Relaxed structures: BaAu2GaSi

In BaAu2GaSi, one Au atom in 12 (4-fold site) was replaced by Ni, Pd or Ag. All runs used one cell of 30 atoms, in which the atoms and the lattice relaxed.

BaAu2GaSi (Cmme), relaxed in r2SCAN:
{"group": "Cmme", "cell": {"a": 6.464, "b": 6.47, "c": 10.486}, "sites": [["Au", "4a", 0.25, 0, 0], ["Au", "4g", 0, 0.25, 0.6338], ["Ba", "4g", 0, 0.25, 0.2472], ["Ga", "4b", 0.25, 0, 0.5], ["Si", "4g", 0, 0.25, 0.8776]]}

BaAu2GaSi (Cmme), relaxed in PBEsol:
{"group": "Cmme", "cell": {"a": 6.393, "b": 6.406, "c": 10.384}, "sites": [["Au", "4a", 0.25, 0, 0], ["Au", "4g", 0, 0.25, 0.6348], ["Ba", "4g", 0, 0.25, 0.2476], ["Ga", "4b", 0.25, 0, 0.5], ["Si", "4g", 0, 0.25, 0.8769]]}

BaAu2GaSi (Cmme), relaxed in r2SCAN+rVV10:
{"group": "Cmme", "cell": {"a": 6.428, "b": 6.435, "c": 10.433}, "sites": [["Au", "4a", 0.25, 0, 0], ["Au", "4g", 0, 0.25, 0.6336], ["Ba", "4g", 0, 0.25, 0.2476], ["Ga", "4b", 0.25, 0, 0.5], ["Si", "4g", 0, 0.25, 0.8769]]}

Ni substituting for Au (4-fold site) in BaAu2GaSi (Cmme), 1 in 12, relaxed in r2SCAN:
{"group": "C222", "cell": {"a": 6.429, "b": 19.313, "c": 10.458}, "sites": [["Au", "2b", 0, 0.5, 0], ["Au", "4g", 0, 0.1595, 0], ["Au", "4g", 0, 0.3387, 0], ["Au", "4k", 0.25, 0.25, 0.6427], ["Au", "8l", 0.2476, 0.0844, 0.3662], ["Ba", "4k", 0.25, 0.25, 0.2399], ["Ba", "8l", 0.2451, 0.416, 0.7498], ["Ga", "2c", 0, 0.5, 0.5], ["Ga", "2d", 0, 0, 0.5], ["Ga", "4h", 0, 0.1701, 0.5], ["Ga", "4h", 0, 0.3301, 0.5], ["Ni", "2a", 0, 0, 0], ["Si", "4k", 0.25, 0.25, 0.8857], ["Si", "8l", 0.2289, 0.0738, 0.1182]]}

Ni substituting for Au (4-fold site) in BaAu2GaSi (Cmme), 1 in 12, relaxed in PBEsol:
{"group": "C222", "cell": {"a": 6.371, "b": 19.107, "c": 10.336}, "sites": [["Au", "2b", 0, 0.5, 0], ["Au", "4g", 0, 0.1605, 0], ["Au", "4g", 0, 0.3396, 0], ["Au", "4k", 0.25, 0.25, 0.6429], ["Au", "8l", 0.2481, 0.0843, 0.3646], ["Ba", "4k", 0.25, 0.25, 0.2409], ["Ba", "8l", 0.2461, 0.4161, 0.7497], ["Ga", "2c", 0, 0.5, 0.5], ["Ga", "2d", 0, 0, 0.5], ["Ga", "4h", 0, 0.1695, 0.5], ["Ga", "4h", 0, 0.3307, 0.5], ["Ni", "2a", 0, 0, 0], ["Si", "4k", 0.25, 0.25, 0.8855], ["Si", "8l", 0.2292, 0.0741, 0.1195]]}

Ni substituting for Au (4-fold site) in BaAu2GaSi (Cmme), 1 in 12, relaxed in r2SCAN+rVV10:
{"group": "C222", "cell": {"a": 6.395, "b": 19.211, "c": 10.402}, "sites": [["Au", "2b", 0, 0.5, 0], ["Au", "4g", 0, 0.1597, 0], ["Au", "4g", 0, 0.3392, 0], ["Au", "4k", 0.25, 0.25, 0.6428], ["Au", "8l", 0.2478, 0.0845, 0.3665], ["Ba", "4k", 0.25, 0.25, 0.2401], ["Ba", "8l", 0.2452, 0.4159, 0.7493], ["Ga", "2c", 0, 0.5, 0.5], ["Ga", "2d", 0, 0, 0.5], ["Ga", "4h", 0, 0.1702, 0.5], ["Ga", "4h", 0, 0.33, 0.5], ["Ni", "2a", 0, 0, 0], ["Si", "4k", 0.25, 0.25, 0.8855], ["Si", "8l", 0.2291, 0.0739, 0.1194]]}

Ni substituting for Au (4-fold site) in BaAu2GaSi (Cmme), 1 in 12, relaxed in HSE06:
{"group": "C222", "cell": {"a": 6.416, "b": 19.285, "c": 10.519}, "sites": [["Au", "2b", 0, 0.5, 0], ["Au", "4g", 0, 0.1611, 0], ["Au", "4g", 0, 0.3384, 0], ["Au", "4k", 0.25, 0.25, 0.6436], ["Au", "8l", 0.2469, 0.0842, 0.3639], ["Ba", "4k", 0.25, 0.25, 0.2399], ["Ba", "8l", 0.2444, 0.4161, 0.7515], ["Ga", "2c", 0, 0.5, 0.5], ["Ga", "2d", 0, 0, 0.5], ["Ga", "4h", 0, 0.1698, 0.5], ["Ga", "4h", 0, 0.3305, 0.5], ["Ni", "2a", 0, 0, 0], ["Si", "4k", 0.25, 0.25, 0.8845], ["Si", "8l", 0.2259, 0.0736, 0.117]]}

Pd substituting for Au (4-fold site) in BaAu2GaSi (Cmme), 1 in 12, relaxed in r2SCAN:
{"group": "C222", "cell": {"a": 6.463, "b": 19.34, "c": 10.466}, "sites": [["Au", "2b", 0, 0.5, 0], ["Au", "4g", 0, 0.1609, 0], ["Au", "4g", 0, 0.3327, 0], ["Au", "4k", 0.25, 0.25, 0.6357], ["Au", "8l", 0.2493, 0.0833, 0.3647], ["Ba", "4k", 0.25, 0.25, 0.2459], ["Ba", "8l", 0.2484, 0.4164, 0.7514], ["Ga", "2c", 0, 0.5, 0.5], ["Ga", "2d", 0, 0, 0.5], ["Ga", "4h", 0, 0.1672, 0.5], ["Ga", "4h", 0, 0.3329, 0.5], ["Pd", "2a", 0, 0, 0], ["Si", "4k", 0.25, 0.25, 0.8797], ["Si", "8l", 0.2476, 0.0809, 0.1193]]}

Pd substituting for Au (4-fold site) in BaAu2GaSi (Cmme), 1 in 12, relaxed in PBEsol:
{"group": "C222", "cell": {"a": 6.397, "b": 19.119, "c": 10.369}, "sites": [["Au", "2b", 0, 0.5, 0], ["Au", "4g", 0, 0.1621, 0], ["Au", "4g", 0, 0.3339, 0], ["Au", "4k", 0.25, 0.25, 0.6371], ["Au", "8l", 0.2494, 0.0834, 0.3638], ["Ba", "4k", 0.25, 0.25, 0.2461], ["Ba", "8l", 0.2487, 0.4164, 0.7511], ["Ga", "2c", 0, 0.5, 0.5], ["Ga", "2d", 0, 0, 0.5], ["Ga", "4h", 0, 0.1673, 0.5], ["Ga", "4h", 0, 0.3328, 0.5], ["Pd", "2a", 0, 0, 0], ["Si", "4k", 0.25, 0.25, 0.8797], ["Si", "8l", 0.2463, 0.0806, 0.1205]]}

Pd substituting for Au (4-fold site) in BaAu2GaSi (Cmme), 1 in 12, relaxed in r2SCAN+rVV10:
{"group": "C222", "cell": {"a": 6.429, "b": 19.236, "c": 10.411}, "sites": [["Au", "2b", 0, 0.5, 0], ["Au", "4g", 0, 0.1614, 0], ["Au", "4g", 0, 0.3329, 0], ["Au", "4k", 0.25, 0.25, 0.6353], ["Au", "8l", 0.2494, 0.0833, 0.3649], ["Ba", "4k", 0.25, 0.25, 0.2464], ["Ba", "8l", 0.2486, 0.4164, 0.7511], ["Ga", "2c", 0, 0.5, 0.5], ["Ga", "2d", 0, 0, 0.5], ["Ga", "4h", 0, 0.1672, 0.5], ["Ga", "4h", 0, 0.333, 0.5], ["Pd", "2a", 0, 0, 0], ["Si", "4k", 0.25, 0.25, 0.879], ["Si", "8l", 0.2474, 0.0809, 0.1201]]}

Pd substituting for Au (4-fold site) in BaAu2GaSi (Cmme), 1 in 12, relaxed in HSE06:
{"group": "C222", "cell": {"a": 6.457, "b": 19.311, "c": 10.516}, "sites": [["Au", "2b", 0, 0.5, 0], ["Au", "4g", 0, 0.1625, 0], ["Au", "4g", 0, 0.3319, 0], ["Au", "4k", 0.25, 0.25, 0.6355], ["Au", "8l", 0.249, 0.0828, 0.3619], ["Ba", "4k", 0.25, 0.25, 0.2463], ["Ba", "8l", 0.2481, 0.4164, 0.7535], ["Ga", "2c", 0, 0.5, 0.5], ["Ga", "2d", 0, 0, 0.5], ["Ga", "4h", 0, 0.1662, 0.5], ["Ga", "4h", 0, 0.334, 0.5], ["Pd", "2a", 0, 0, 0], ["Si", "4k", 0.25, 0.25, 0.8781], ["Si", "8l", 0.2466, 0.0813, 0.1178]]}

Ag substituting for Au (4-fold site) in BaAu2GaSi (Cmme), 1 in 12, relaxed in r2SCAN:
{"group": "C222", "cell": {"a": 6.469, "b": 19.362, "c": 10.516}, "sites": [["Ag", "2a", 0, 0, 0], ["Au", "2b", 0, 0.5, 0], ["Au", "4g", 0, 0.161, 0], ["Au", "4g", 0, 0.3301, 0], ["Au", "4k", 0.25, 0.25, 0.6345], ["Au", "8l", 0.2488, 0.4164, 0.3668], ["Ba", "4k", 0.25, 0.25, 0.2469], ["Ba", "8l", 0.2482, 0.0831, 0.7525], ["Ga", "2c", 0, 0.5, 0.5], ["Ga", "2d", 0, 0, 0.5], ["Ga", "4h", 0, 0.1671, 0.5], ["Ga", "4h", 0, 0.3328, 0.5], ["Si", "4k", 0.25, 0.25, 0.878], ["Si", "8l", 0.2382, 0.4142, 0.1249]]}

Ag substituting for Au (4-fold site) in BaAu2GaSi (Cmme), 1 in 12, relaxed in PBEsol:
{"group": "C222", "cell": {"a": 6.404, "b": 19.157, "c": 10.414}, "sites": [["Ag", "2a", 0, 0, 0], ["Au", "2b", 0, 0.5, 0], ["Au", "4g", 0, 0.1625, 0], ["Au", "4g", 0, 0.331, 0], ["Au", "4k", 0.25, 0.25, 0.6356], ["Au", "8l", 0.2491, 0.4164, 0.3659], ["Ba", "4k", 0.25, 0.25, 0.2471], ["Ba", "8l", 0.2485, 0.0831, 0.7521], ["Ga", "2c", 0, 0.5, 0.5], ["Ga", "2d", 0, 0, 0.5], ["Ga", "4h", 0, 0.1671, 0.5], ["Ga", "4h", 0, 0.3328, 0.5], ["Si", "4k", 0.25, 0.25, 0.8775], ["Si", "8l", 0.2406, 0.4149, 0.1251]]}

Ag substituting for Au (4-fold site) in BaAu2GaSi (Cmme), 1 in 12, relaxed in r2SCAN+rVV10:
{"group": "C222", "cell": {"a": 6.437, "b": 19.269, "c": 10.454}, "sites": [["Ag", "2a", 0, 0, 0], ["Au", "2b", 0, 0.5, 0], ["Au", "4g", 0, 0.1614, 0], ["Au", "4g", 0, 0.3302, 0], ["Au", "4k", 0.25, 0.25, 0.6342], ["Au", "8l", 0.2488, 0.4164, 0.3675], ["Ba", "4k", 0.25, 0.25, 0.2474], ["Ba", "8l", 0.2481, 0.083, 0.7519], ["Ga", "2c", 0, 0.5, 0.5], ["Ga", "2d", 0, 0, 0.5], ["Ga", "4h", 0, 0.1671, 0.5], ["Ga", "4h", 0, 0.3327, 0.5], ["Si", "4k", 0.25, 0.25, 0.8773], ["Si", "8l", 0.2386, 0.4143, 0.1256]]}

Ag substituting for Au (4-fold site) in BaAu2GaSi (Cmme), 1 in 12, relaxed in HSE06:
{"group": "C222", "cell": {"a": 6.466, "b": 19.327, "c": 10.576}, "sites": [["Ag", "2a", 0, 0, 0], ["Au", "2b", 0, 0.5, 0], ["Au", "4g", 0, 0.1622, 0], ["Au", "4g", 0, 0.3299, 0], ["Au", "4k", 0.25, 0.25, 0.6354], ["Au", "8l", 0.2487, 0.4165, 0.3652], ["Ba", "4k", 0.25, 0.25, 0.246], ["Ba", "8l", 0.2483, 0.083, 0.7541], ["Ga", "2c", 0, 0.5, 0.5], ["Ga", "2d", 0, 0, 0.5], ["Ga", "4h", 0, 0.1668, 0.5], ["Ga", "4h", 0, 0.3331, 0.5], ["Si", "4k", 0.25, 0.25, 0.8772], ["Si", "8l", 0.2378, 0.4137, 0.1249]]}

Ag substituting for Au (4-fold site) in BaAu2GaSi (Cmme), 1 in 12, relaxed in HSE12s:
{"group": "C222", "cell": {"a": 6.471, "b": 19.351, "c": 10.585}, "sites": [["Ag", "2a", 0, 0, 0], ["Au", "2b", 0, 0.5, 0], ["Au", "4g", 0, 0.1623, 0], ["Au", "4g", 0, 0.3298, 0], ["Au", "4k", 0.25, 0.25, 0.6354], ["Au", "8l", 0.2486, 0.4165, 0.3651], ["Ba", "4k", 0.25, 0.25, 0.2457], ["Ba", "8l", 0.2482, 0.083, 0.7546], ["Ga", "2c", 0, 0.5, 0.5], ["Ga", "2d", 0, 0, 0.5], ["Ga", "4h", 0, 0.1667, 0.5], ["Ga", "4h", 0, 0.3331, 0.5], ["Si", "4k", 0.25, 0.25, 0.8772], ["Si", "8l", 0.2375, 0.4136, 0.1249]]}
